GdLu3In2 (P-3m1)

This crystal was built from Lu2In (P63/mmc) by replacing 25% of the Lu by Gd in an ordered pattern.

How was it computed?
Structure relaxed by PBEsol in a DFT program. Relaxed separately: the hybrid HSE06 and the machine-learned potential PET-OMat-S.

Computing times, on virtual CPUs of a shared AMD EPYC server
Method | k-points | One run
PBEsol | 8×8×6 | 80 s on 1 CPU
r2SCAN | 8×8×6 | 82 s on 1 CPU
HSE06 | 7×7×5 | 52 s on 12 CPUs
PET-OMat-S | n/a | under 1 s on 1 CPU
One run is the wall time to compute the 6-atom cell from scratch, at fixed geometry with those k-points, plus any analysis of its bands, orbitals and charges, which differs between methods.

PBEsol: Without U the 4f levels lie too near the Fermi level. HSE06: An open 4f shell can settle in one of several states, which need not be the lowest. HSE06 tends to make a metal's bands too wide and its moments too large, so a GGA is often nearer to measurement. The density of states is a broadened average over interpolated bands, and can be 20% or more from the value at the Fermi level itself. Bulk GdLu3In2 was computed with parallel spins. At its relaxed geometry under PBEsol, the lower of two antiparallel starts ends about 20 meV per magnetic atom lower, so the moment, gap and stability given are not the ground state's.

Where are the atoms?
{"space_group": "P-3m1 (No. 164)", "abc_angstrom": [5.224, 5.224, 6.542], "angles": [90, 90, 120], "sites": [["In", "2d", 0.6667, 0.3333, 0.2509], ["Gd", "1a", 0, 0, 0], ["Lu", "1b", 0, 0, 0.5], ["Lu", "2d", 0.3333, 0.6667, 0.2559]]}

What is known of its stability?
At 0 K, PBEsol finds no imaginary vibration at the zone centre, though PET-OMat-S finds a vibration that is very soft or unstable.

What does the calculation predict?
Property | PBEsol | HSE06 | PET-OMat-S
Formation energy (eV/atom) | −0.372 | −0.432 | −0.343
Spin moment per atom (μB) | 1.28 | 1.39 | n/a
Volume per atom (Å³) | 25.77 | 27.36 | 27.12
Bulk modulus (GPa) | 61 | n/a | 51
Density of states within 0.4 eV of E_F (states/eV per atom) | 1.07 | 0.59 | n/a
Shear modulus (GPa) | 35 | n/a | 27

It has no band gap in PBEsol, and the states at the Fermi level are mainly Lu d and Gd d. It has none in HSE06 either.